Relaxed structures: SnGeSiN4

In SnGeSiN4, one Sn atom in 4 was replaced by Al or Ce. All runs used one cell of 28 atoms, in which the atoms and the lattice relaxed.

Al substituting for Sn in SnGeSiN4 (I212121), 1 in 4, spin-polarized, relaxed in PBEsol (VASP):
28
Lattice="6.7405 0.0117 0 0 0 -6.9258 0.012 6.92 0" pbc="T T T"
Ge 5.065 1.088 -6.858
Ge 1.681 2.384 -6.858
N 3.176 3.484 -6.624
N 3.583 6.908 -6.624
Sn 0.009 5.19 -6.185
N 1.545 1.415 -5.298
N 5.202 2.057 -5.298
Si 2.579 0.022 -5.171
Si 4.168 3.449 -5.171
N 5.115 4.91 -5.025
N 1.644 5.482 -5.025
Al 0.003 1.73 -4.269
N 3.559 0.028 -3.727
N 3.187 3.444 -3.727
Ge 1.654 4.45 -3.483
Ge 5.104 5.942 -3.483
N 6.515 0.177 -3.247
N 0.231 3.295 -3.247
Sn 3.373 1.736 -2.669
N 5.06 4.892 -1.937
N 1.699 5.5 -1.937
Si 0.703 0.03 -1.785
Si 6.044 3.442 -1.785
N 1.745 1.402 -1.507
N 5.002 2.07 -1.507
Sn 3.379 5.196 -0.8
N 0.25 3.492 -0.32
N 6.509 6.9 -0.32

Ce substituting for Sn in SnGeSiN4 (I212121), 1 in 4, relaxed in PBEsol (VASP) (doubtful):
28
Lattice="6.9695 -0.0051 0 0 0 -6.4203 -0.0049 7.2885 0" pbc="T T T"
N 3.222 3.678 -6.284
N 3.74 7.249 -6.284
Sn -0.004 5.466 -5.849
N 2.017 1.486 -4.865
N 4.95 2.153 -4.865
Si 4.173 3.714 -4.832
N 5.231 5.108 -4.758
N 1.731 5.82 -4.758
Si 2.79 7.214 -4.832
Ce -0.001 1.822 -3.971
N 3.246 3.804 -3.334
N 3.716 7.124 -3.334
Ge 1.686 4.834 -3.182
Ge 5.276 6.094 -3.182
N 0.225 3.759 -2.978
N 6.737 7.169 -2.978
Sn 3.484 1.82 -2.741
Si 0.753 0.046 -1.561
N 1.722 1.508 -1.617
N 5.245 2.131 -1.617
Si 6.214 3.593 -1.561
N 5.332 5.112 -1.564
N 1.63 5.816 -1.564
Sn 3.481 5.464 -0.767
N 6.778 0.169 -0.062
N 0.189 3.47 -0.062
Ge 5.152 1.127 -0.029
Ge 1.815 2.512 -0.029
